Relaxed structures: Zn5S3Se2

A uniaxial stress strained Zn5S3Se2 along [001]. Positive strain is tensile. Indices refer to the conventional cell of the ordered crystal (Cm). On the cubic axes of the simpler crystal in which S and Se aren't told apart, [001] is of the type <111>. The atoms and the rest of the lattice relaxed, so that the only stress is the imposed one.

Zn5S3Se2 (Cm), relaxed in r2SCAN (VASP):
{"group": "Cm", "cell": {"a": 12.887, "b": 3.889, "c": 9.525, "beta": 119.53}, "sites": [["S", "2a", 0.105, 0.5, 0.6587], ["S", "2a", 0.196, 0, 0.0422], ["S", "2a", 0.401, 0, 0.8505], ["Se", "2a", 0.3014, 0.5, 0.4513], ["Se", "2a", 0.4968, 0.5, 0.2472], ["Zn", "2a", 0.0989, 0.5, 0.4102], ["Zn", "2a", 0.2034, 0, 0.8007], ["Zn", "2a", 0.2898, 0.5, 0.1872], ["Zn", "2a", 0.4082, 0, 0.6099], ["Zn", "2a", 0.4995, 0.5, 0.9922]]}

Zn5S3Se2 (Cm), +1% uniaxial strain along [001], relaxed in r2SCAN (VASP):
{"group": "Cm", "cell": {"a": 12.896, "b": 3.88, "c": 9.62, "beta": 119.85}, "sites": [["S", "2a", 0.0992, 0.5, 0.1503], ["S", "2a", 0.3041, 0.5, 0.9585], ["S", "2a", 0.3951, 0, 0.342], ["Se", "2a", 0.0029, 0, 0.7533], ["Se", "2a", 0.1985, 0, 0.5494], ["Zn", "2a", 0.0007, 0, 0.0073], ["Zn", "2a", 0.0918, 0.5, 0.3894], ["Zn", "2a", 0.2101, 0, 0.8123], ["Zn", "2a", 0.2969, 0.5, 0.1987], ["Zn", "2a", 0.4006, 0, 0.5887]]}

Zn5S3Se2 (Cm), +1% uniaxial strain along [001], relaxed in PBE (VASP):
{"group": "Cm", "cell": {"a": 13.045, "b": 3.924, "c": 9.733, "beta": 119.82}, "sites": [["S", "2a", 0.1048, 0.5, 0.6581], ["S", "2a", 0.196, 0, 0.0416], ["S", "2a", 0.4007, 0, 0.8496], ["Se", "2a", 0.3013, 0.5, 0.4506], ["Se", "2a", 0.4972, 0.5, 0.2465], ["Zn", "2a", 0.099, 0.5, 0.4114], ["Zn", "2a", 0.2031, 0, 0.8014], ["Zn", "2a", 0.2903, 0.5, 0.1879], ["Zn", "2a", 0.4081, 0, 0.6107], ["Zn", "2a", 0.4994, 0.5, 0.9922]]}

Zn5S3Se2 (Cm), +2% uniaxial strain along [001], relaxed in r2SCAN (VASP):
{"group": "Cm", "cell": {"a": 12.907, "b": 3.871, "c": 9.716, "beta": 120.15}, "sites": [["S", "2a", 0.0994, 0.5, 0.151], ["S", "2a", 0.3043, 0.5, 0.9593], ["S", "2a", 0.3951, 0, 0.3428], ["Se", "2a", 0.0028, 0, 0.7538], ["Se", "2a", 0.1983, 0, 0.55], ["Zn", "2a", 0.001, 0, 0.0068], ["Zn", "2a", 0.0917, 0.5, 0.3884], ["Zn", "2a", 0.2101, 0, 0.8118], ["Zn", "2a", 0.2971, 0.5, 0.1982], ["Zn", "2a", 0.4003, 0, 0.5879]]}

Zn5S3Se2 (Cm), +2% uniaxial strain along [001], relaxed in PBE (VASP):
{"group": "Cm", "cell": {"a": 13.055, "b": 3.915, "c": 9.829, "beta": 120.11}, "sites": [["S", "2a", 0.1047, 0.5, 0.6575], ["S", "2a", 0.1961, 0, 0.0411], ["S", "2a", 0.4007, 0, 0.849], ["Se", "2a", 0.3013, 0.5, 0.45], ["Se", "2a", 0.4973, 0.5, 0.246], ["Zn", "2a", 0.0991, 0.5, 0.412], ["Zn", "2a", 0.203, 0, 0.802], ["Zn", "2a", 0.2905, 0.5, 0.1886], ["Zn", "2a", 0.408, 0, 0.6113], ["Zn", "2a", 0.4994, 0.5, 0.9926]]}

Zn5S3Se2 (Cm), +3% uniaxial strain along [001], relaxed in r2SCAN (VASP):
{"group": "Cm", "cell": {"a": 12.918, "b": 3.862, "c": 9.811, "beta": 120.44}, "sites": [["S", "2a", 0.1049, 0.5, 0.6566], ["S", "2a", 0.1957, 0, 0.0403], ["S", "2a", 0.4005, 0, 0.8483], ["Se", "2a", 0.3017, 0.5, 0.4496], ["Se", "2a", 0.4972, 0.5, 0.2456], ["Zn", "2a", 0.0997, 0.5, 0.4125], ["Zn", "2a", 0.2029, 0, 0.8024], ["Zn", "2a", 0.2901, 0.5, 0.189], ["Zn", "2a", 0.4084, 0, 0.6122], ["Zn", "2a", 0.4988, 0.5, 0.9936]]}

Zn5S3Se2 (Cm), +3% uniaxial strain along [001], relaxed in PBE (VASP):
{"group": "Cm", "cell": {"a": 13.067, "b": 3.907, "c": 9.926, "beta": 120.4}, "sites": [["S", "2a", 0.0994, 0.5, 0.1515], ["S", "2a", 0.3039, 0.5, 0.9593], ["S", "2a", 0.3953, 0, 0.3431], ["Se", "2a", 0.0026, 0, 0.7545], ["Se", "2a", 0.1987, 0, 0.5505], ["Zn", "2a", 0.0007, 0, 0.007], ["Zn", "2a", 0.0921, 0.5, 0.3883], ["Zn", "2a", 0.2094, 0, 0.8109], ["Zn", "2a", 0.2971, 0.5, 0.1975], ["Zn", "2a", 0.4009, 0, 0.5874]]}

Zn5S3Se2 (Cm), +3% uniaxial strain along [001], other dimensions held, relaxed in r2SCAN (VASP):
{"group": "Cm", "cell": {"a": 12.982, "b": 3.889, "c": 9.811, "beta": 120.26}, "sites": [["S", "2a", 0.1048, 0.5, 0.6569], ["S", "2a", 0.1957, 0, 0.0408], ["S", "2a", 0.4006, 0, 0.8487], ["Se", "2a", 0.3017, 0.5, 0.45], ["Se", "2a", 0.4972, 0.5, 0.246], ["Zn", "2a", 0.0997, 0.5, 0.412], ["Zn", "2a", 0.2029, 0, 0.8021], ["Zn", "2a", 0.2902, 0.5, 0.1887], ["Zn", "2a", 0.4083, 0, 0.6116], ["Zn", "2a", 0.4989, 0.5, 0.9932]]}

Zn5S3Se2 (Cm), +3% uniaxial strain along [001], other dimensions held, relaxed in PBE (VASP):
{"group": "Cm", "cell": {"a": 13.132, "b": 3.933, "c": 9.926, "beta": 120.25}, "sites": [["S", "2a", 0.1047, 0.5, 0.6572], ["S", "2a", 0.1961, 0, 0.041], ["S", "2a", 0.4007, 0, 0.8488], ["Se", "2a", 0.3013, 0.5, 0.45], ["Se", "2a", 0.4973, 0.5, 0.2459], ["Zn", "2a", 0.0991, 0.5, 0.4121], ["Zn", "2a", 0.2029, 0, 0.8022], ["Zn", "2a", 0.2907, 0.5, 0.1889], ["Zn", "2a", 0.4079, 0, 0.6114], ["Zn", "2a", 0.4994, 0.5, 0.9926]]}
